Relaxed structures: Mn2FeAl

Films of Mn2FeAl with (110) faces were cut to different thicknesses. Each has the bulk's composition, and bare surfaces. The in-plane lattice was held at the bulk's, and all atoms relaxed.

The (110) surface of Mn2FeAl (F-43m), 4.0 Å film, spin-polarized, relaxed in PBEsol (doubtful):
8
Lattice="5.6517 0 0 0 3.9963 0 0 0 14.9982" pbc="T T F"
Al 1.307 0 6.153
Mn 2.95 1.998 6.522
Fe 5.558 1.998 6.719
Mn 4.315 0 6.767
Mn 1.489 1.998 8.232
Fe 2.732 0 8.279
Mn 0.124 0 8.477
Al 4.132 1.998 8.845

The (110) surface of Mn2FeAl (F-43m), 6.0 Å film, spin-polarized, relaxed in PBEsol (doubtful):
12
Lattice="5.6517 0 0 0 3.9963 0 0 0 16.9963" pbc="T T F"
Al 1.371 0 6.311
Mn 2.905 1.998 6.387
Mn 4.286 0 6.637
Fe 5.641 1.998 6.619
Mn 0.034 0 8.498
Fe 2.744 0 8.498
Mn 1.378 1.998 8.498
Al 4.173 1.998 8.498
Mn 4.286 0 10.36
Fe 5.641 1.998 10.377
Mn 2.905 1.998 10.609
Al 1.371 0 10.685

The (110) surface of Mn2FeAl (F-43m), 6.0 Å film, spin-polarized, relaxed in r2SCAN (doubtful):
12
Lattice="5.9801 0 0 0 4.2286 0 0 0 16.9963" pbc="T T F"
Mn 4.532 0 6.323
Mn 2.901 2.114 6.258
Al 1.471 0 6.511
Fe 0.09 2.114 6.608
Fe 3.048 0 8.498
Mn 5.898 0 8.498
Mn 1.593 2.114 8.498
Al 4.363 2.114 8.498
Fe 0.09 2.114 10.389
Al 1.471 0 10.486
Mn 4.532 0 10.673
Mn 2.901 2.114 10.738

The (110) surface of Mn2FeAl (F-43m), 8.0 Å film, spin-polarized, relaxed in PBEsol (doubtful):
16
Lattice="5.6517 0 0 0 3.9963 0 0 0 18.9945" pbc="T T F"
Al 1.357 0 6.323
Mn 2.899 1.998 6.417
Mn 4.285 0 6.639
Fe 5.611 1.998 6.597
Fe 2.825 0 8.436
Mn 0.028 0 8.492
Mn 1.374 1.998 8.517
Al 4.227 1.998 8.549
Al 1.401 0 10.446
Mn 4.2 0 10.478
Mn 2.854 1.998 10.502
Fe 5.651 1.998 10.558
Fe 2.785 0 12.398
Mn 1.459 1.998 12.355
Mn 0.073 0 12.578
Al 4.183 1.998 12.671
